Orthorhombic Pb2Ru2N3F3 from first principles

This crystal was modelled from Sr2Ru2N3F3 (Fmm2; itself made from SrRuO3 by substitution) by replacing Sr by Pb.

How was it computed?
PBE: plane-wave DFT (VASP), gave the structure

Computing times, on virtual CPUs of a shared server
Method | k-points | One run
PBE (VASP) | 6×6×6 | 2.8 min on 6 CPUs
SCAN (VASP) | 6×6×6 | 5.5 min on 6 CPUs
One run is the wall time to compute the 10-atom cell from scratch, at fixed geometry with those k-points, plus any analysis of its bands, orbitals and charges, which differs between methods.

A machine-learned potential finds that this structure, once disturbed, distorts and gains at least 22 meV per atom. The density of states is a broadened average over interpolated bands, and can be 20% or more from the value at the Fermi level itself.

What does the calculation predict?
Property | PBE
Formation energy (eV/atom) | −0.545
Volume per atom (Å³) | 18.11
Density of states at E_F (states/eV per atom) | 0.23

It has no band gap in PBE, and the states at the Fermi level are mainly Ru d and N p. The machine-learned potential SevenNet-l3i5 has no result, as it relaxes the parent to another structure.

Where are the atoms?
The crystal is orthorhombic (Fmm2). Its primitive cell in extended XYZ format, in Å:
10
Lattice="0 6.5738 3.6455 3.7783 0 3.6455 3.7783 6.5738 0" pbc="T T T"
N 5.243 6.574 3.739
N 3.778 6.574 5.974
N 2.314 6.574 3.739
F 3.778 6.574 1.452
F 1.889 3.287 1.37
F 5.667 9.861 5.015
Pb 3.778 8.797 3.794
Pb 3.778 4.35 3.794
Ru 2.071 6.574 5.612
Ru 5.486 6.574 5.612